LiGaSn2O6 (R3)

This crystal was derived from CuGaSn2O6 (R3; itself made from CdSnO3 by substitution) by replacing Cu by Li.

Method
VASP relaxed the cell in PBE, with PBE PAW potentials (Li_sv, O, Ga_d, Sn_d), a 520 eV cutoff, Gaussian smearing of 0.1 eV. A copy was also relaxed with the machine-learned potential SevenNet-0.

Computing times, on virtual CPUs of a shared server
Method | k-points | One run
PBE (VASP) | 7×7×7 | 3.2 min on 1 CPU
SevenNet-0 | n/a | under 1 s on 1 CPU
One run is the wall time to compute the 10-atom cell from scratch, at fixed geometry with those k-points, plus any analysis of its bands, orbitals and charges, which differs between methods.

Properties
Property | PBE | SevenNet-0
Band gap (eV) | 1.86 | n/a
Formation energy (eV/atom) | −1.713 | −1.753
Volume per atom (Å³) | 11.41 | 11.38
Bulk modulus (GPa) | n/a | 133
Harmonic-mean electron mass (m_e) | 0.248 | n/a

In PBE the gap is indirect; the valence edge is mainly O p; the conduction edge is mainly Sn s, O s and O p.

Stability
At 0 K, SevenNet-0 finds no imaginary vibration in a supercell of 80 atoms.

Structure
The crystal is trigonal (R3). Its primitive cell in extended XYZ format, in Å:
10
Lattice="2.6531 1.5317 4.6782 -2.6531 1.5317 4.6782 0 -3.0635 4.6782" pbc="T T T"
O 1.106 -1.601 5.823
O -0.773 -1.595 8.152
O 1.768 0.128 8.152
O -1.939 -0.158 5.823
O 0.833 1.758 5.823
O -0.995 1.467 8.152
Li 0 0 5.148
Ga 0 0 9.057
Sn 0 0 2.065
Sn 0 0 11.977

Li has 6 O at 2.06 to 2.36 Å; Ga has 6 O at 1.99 to 2.12 Å; Sn has 6 O at 2.05 to 2.18 Å.